Crystal record: Dy2GdTl5 (Cmcm)

The starting structure is that of Dy3In5 (Cmcm), with the Dy on one of its sites replaced by Gd, and In replaced by Tl.

Method
VASP relaxed the atoms and the lattice in PBE+U, with PBE PAW potentials (Gd, Dy_3, Tl_d), a 520 eV cutoff, Gaussian smearing of 0.1 eV, U = 6 eV on Gd f and 4×4×3 k-points along the computed cell's own vectors. The spins are collinear and spin–orbit coupling is left out, so no moment has an orbital part. An atom's moment is the part within a sphere round it, so the atoms' moments needn't add up to the cell's. In a test, a search of spin orders like the one below ended with antiparallel spins for three in four known antiferromagnets, and with parallel ones for seven in eight ferromagnets.

Computing times, on virtual CPUs of a shared server
Method | k-points | Work | Runs | Total CPU time
PBE+U (VASP) | 4×4×3 | 1 cell of 16 atoms, relaxed | 9 | 7 h
A total includes any relaxation, mostly from another method's geometry, and further runs for band edges, spin states, other properties or references, whose cells and meshes can differ.

The 4f electrons of Dy are frozen in the core, as in Dy³⁺, so no computed moment includes theirs. By Hund's rules the free ion has 10 μB, from spin and orbit together, and a crystal's field can lower that. The PBE+U formation energy is against the pure elements, each relaxed by the same method, and has no fitted corrections. In a test on known compounds, such values lay typically 0.05 eV per atom from measured enthalpies, and over 0.18 in one case of ten. It doesn't show whether the crystal is stable against other compounds.

Results
Net spin moment of the 16-atom cell, without the 4f electrons of Dy: PBE+U gives 14.82 μB
Formation energy: PBE+U gives −0.290 eV/atom
Volume: PBE+U gives 27.46 Å³ per atom

In PBE+U the state given has parallel spins, and no gap or one of under 0.1 eV. Its spins started with sizes of 7 μB on Gd. The crystal was first relaxed from a start with parallel spins, and one other pattern of signs was then tried at that geometry. The first state is the one given. The other had antiparallel spins that cancel, and lay 3 meV per atom of Gd above it. So small a difference leaves the true order open. The relaxation kept the symmetry of the atoms and their starting spins. Any distortions of under 0.02 Å were then averaged out.

Structure
The crystal is orthorhombic (Cmcm). Its 16-atom cell in JSON:
{"lattice_angstrom": [[5.0912, -4.0726, 0.0], [5.0912, 4.0726, 0.0], [0.0, 0.0, 10.5959]], "species": ["Gd", "Gd", "Dy", "Dy", "Dy", "Dy", "Tl", "Tl", "Tl", "Tl", "Tl", "Tl", "Tl", "Tl", "Tl", "Tl"], "fractional": [[0.3951, 0.6049, 0.25], [0.6049, 0.3951, 0.75], [0.208, 0.208, 0.0], [0.792, 0.792, 0.0], [0.792, 0.792, 0.5], [0.208, 0.208, 0.5], [0.9369, 0.509, 0.25], [0.0631, 0.491, 0.75], [0.491, 0.0631, 0.25], [0.509, 0.9369, 0.75], [0.999, 0.001, 0.25], [0.001, 0.999, 0.75], [0.7023, 0.2977, 0.0365], [0.2977, 0.7023, 0.9635], [0.2977, 0.7023, 0.5365], [0.7023, 0.2977, 0.4635]]}

Spin moments in μB, without the 4f electrons of Dy, in the same order of atoms:
PBE+U: 6.99 6.99 −0.01 −0.01 −0.01 −0.01 0.00 0.00 0.00 0.00 0.00 0.00 0.00 0.00 0.00 0.00